Relaxed structures: TiAg

The crystal structure of TiAg was changed from P4/mmm to CuPt type, I41/amd or CsCl type. The composition was held, and the atoms and the lattice relaxed within each structure's symmetry.

TiAg (P4/mmm), relaxed in PBEsol (our DFT code):
{"group": "P4/mmm", "cell": {"a": 2.774, "c": 4.227}, "sites": [["Ag", "1d", 0.5, 0.5, 0.5], ["Ti", "1a", 0, 0, 0]]}

TiAg (P4/mmm), relaxed in r2SCAN-L (VASP):
{"group": "P4/mmm", "cell": {"a": 2.813, "c": 4.299}, "sites": [["Ag", "1d", 0.5, 0.5, 0.5], ["Ti", "1a", 0, 0, 0]]}

TiAg (P4/mmm), relaxed in LDA (CP2K):
{"group": "P4/mmm", "cell": {"a": 2.746, "c": 4.197}, "sites": [["Ag", "1d", 0.5, 0.5, 0.5], ["Ti", "1a", 0, 0, 0]]}

TiAg (R-3m), relaxed in PBEsol (our DFT code):
{"group": "R-3m", "cell": {"a": 2.807, "c": 14.483}, "sites": [["Ag", "3b", 0, 0, 0.5], ["Ti", "3a", 0, 0, 0]]}

TiAg (R-3m), relaxed in r2SCAN-L (VASP):
{"group": "R-3m", "cell": {"a": 2.85, "c": 14.697}, "sites": [["Ag", "3b", 0, 0, 0.5], ["Ti", "3a", 0, 0, 0]]}

TiAg (R-3m), relaxed in HSE06 (our DFT code):
{"group": "R-3m", "cell": {"a": 2.85, "c": 14.644}, "sites": [["Ag", "3b", 0, 0, 0.5], ["Ti", "3a", 0, 0, 0]]}

TiAg (I41/amd), spin-polarized, relaxed in PBEsol (our DFT code):
{"group": "I4_1/amd", "origin": 2, "cell": {"a": 4.095, "c": 7.914}, "sites": [["Ag", "4a", 0, 0.25, 0.875], ["Ti", "4b", 0, 0.25, 0.375]]}

TiAg (I41/amd), spin-polarized, relaxed in r2SCAN-L (VASP):
{"group": "I4_1/amd", "origin": 2, "cell": {"a": 4.209, "c": 7.895}, "sites": [["Ag", "4a", 0, 0.25, 0.875], ["Ti", "4b", 0, 0.25, 0.375]]}

TiAg (I41/amd), spin-polarized, relaxed in r2SCAN (VASP):
{"group": "I4_1/amd", "origin": 2, "cell": {"a": 4.162, "c": 7.975}, "sites": [["Ag", "4a", 0, 0.25, 0.875], ["Ti", "4b", 0, 0.25, 0.375]]}

TiAg (I41/amd), spin-polarized, relaxed in HSE06 (our DFT code) (doubtful):
{"group": "I4_1/amd", "origin": 2, "cell": {"a": 4.168, "c": 8.049}, "sites": [["Ag", "4a", 0, 0.25, 0.875], ["Ti", "4b", 0, 0.25, 0.375]]}

TiAg (Pm-3m), spin-polarized, unstable to distortion according to a learned potential, relaxed in PBEsol (our DFT code):
{"group": "Pm-3m", "cell": {"a": 3.232}, "sites": [["Ag", "1b", 0.5, 0.5, 0.5], ["Ti", "1a", 0, 0, 0]]}

TiAg (Pm-3m), spin-polarized, unstable to distortion according to a learned potential, relaxed in rev-vdW-DF2 (VASP):
{"group": "Pm-3m", "cell": {"a": 3.254}, "sites": [["Ag", "1b", 0.5, 0.5, 0.5], ["Ti", "1a", 0, 0, 0]]}

TiAg (Pm-3m), spin-polarized, unstable to distortion according to a learned potential, relaxed in r2SCAN-L (VASP):
{"group": "Pm-3m", "cell": {"a": 3.284}, "sites": [["Ag", "1b", 0.5, 0.5, 0.5], ["Ti", "1a", 0, 0, 0]]}

TiAg (Pm-3m), spin-polarized, unstable to distortion according to a learned potential, relaxed in HSE06 (our DFT code):
{"group": "Pm-3m", "cell": {"a": 3.283}, "sites": [["Ag", "1b", 0.5, 0.5, 0.5], ["Ti", "1a", 0, 0, 0]]}

TiAg (Pm-3m), spin-polarized, unstable to distortion according to a learned potential, relaxed in LDA (CP2K):
{"group": "Pm-3m", "cell": {"a": 3.202}, "sites": [["Ag", "1b", 0.5, 0.5, 0.5], ["Ti", "1a", 0, 0, 0]]}
